FePtPd2 (P3m1)

This crystal was derived from FeCoPd2 (P3m1; itself made from Co by substitution) by replacing Co by Pt.

PBEsol: plane-wave DFT (VASP), gave the structure
SevenNet-l3i5: machine-learned potential, relaxed for itself
r2SCAN: meta-GGA DFT (GPAW), at the PBEsol geometry
v2-sregTM: meta-GGA DFT (VASP), at the PBEsol geometry

Computing times, on virtual CPUs of a shared Intel Xeon server
Method | k-points | One run
PBEsol (VASP) | 17×17×5 | not given
r2SCAN (GPAW) | 17×17×5 | 12 min on 8 CPUs
v2-sregTM (VASP) | 17×17×5 | not given
SevenNet-l3i5 | n/a | under 1 s on 1 CPU
PBEsol+DMFT (w2dynamics) | 24×24×6 | not given
One run is the wall time to compute the 4-atom cell from scratch, at fixed geometry with those k-points, plus any analysis of its bands, orbitals and charges, which differs between methods. DMFT's k-points and times are for primitive cells, which can have fewer atoms, and one run covers its bands and all the iterations of its loop.

The Fermi velocity is from interpolated bands, which at times puts it 10 to 20% too low. v2-sregTM is a simplified and regularised form of Tao and Mo's meta-GGA. The density of states is a broadened average over interpolated bands, and can be 20% or more from the value at the Fermi level itself. Bulk FePtPd2 was computed with parallel spins. At its relaxed geometry under PBEsol, the lower of two antiparallel starts ends within 15 meV per magnetic atom, so the true order is left open.

{"space_group": "P3m1 (No. 156)", "abc_angstrom": [2.711, 2.711, 8.824], "angles": [90, 90, 120], "sites": [["Fe", "1c", 0.6667, 0.3333, 0.7483], ["Pt", "1a", 0, 0, 0.9848], ["Pd", "1b", 0.3333, 0.6667, 0.252], ["Pd", "1a", 0, 0, 0.5148]]}

At 0 K, SevenNet-l3i5 finds no imaginary vibration in a supercell of 64 atoms.

Property | Method and value
Formation energy (eV/atom) | PBEsol gives −0.081, SevenNet-l3i5 gives −0.003
Spin moment per atom (μB) | PBEsol gives 0.92, r2SCAN gives 0.98, v2-sregTM gives 0.95
Volume per atom (Å³) | PBEsol gives 14.04, SevenNet-l3i5 gives 14.62
Bulk modulus (GPa) | SevenNet-l3i5 gives 182
Density of states at E_F (states/eV per atom) | PBEsol gives 0.93, r2SCAN gives 0.77, v2-sregTM gives 0.85
Mean Fermi velocity (10⁵ m/s) | PBEsol gives 3.8, r2SCAN gives 4.3, v2-sregTM gives 4.0

It has no band gap in PBEsol, and the states at the Fermi level are mainly Pd d and Fe d. Dynamical mean-field theory (PBEsol+DMFT in w2dynamics; U = 6.6 eV and J = 0.82 eV on Fe d; U = 5.1 eV and J = 0.7 eV on Pd d) describes the paramagnet at 600 K. Such results depend on U and J. The paramagnet is a bad metal, in which d electrons of Fe scatter too strongly to form quasiparticles, so it has no mass enhancement. It has unscreened d moments of up to 2.8 μB.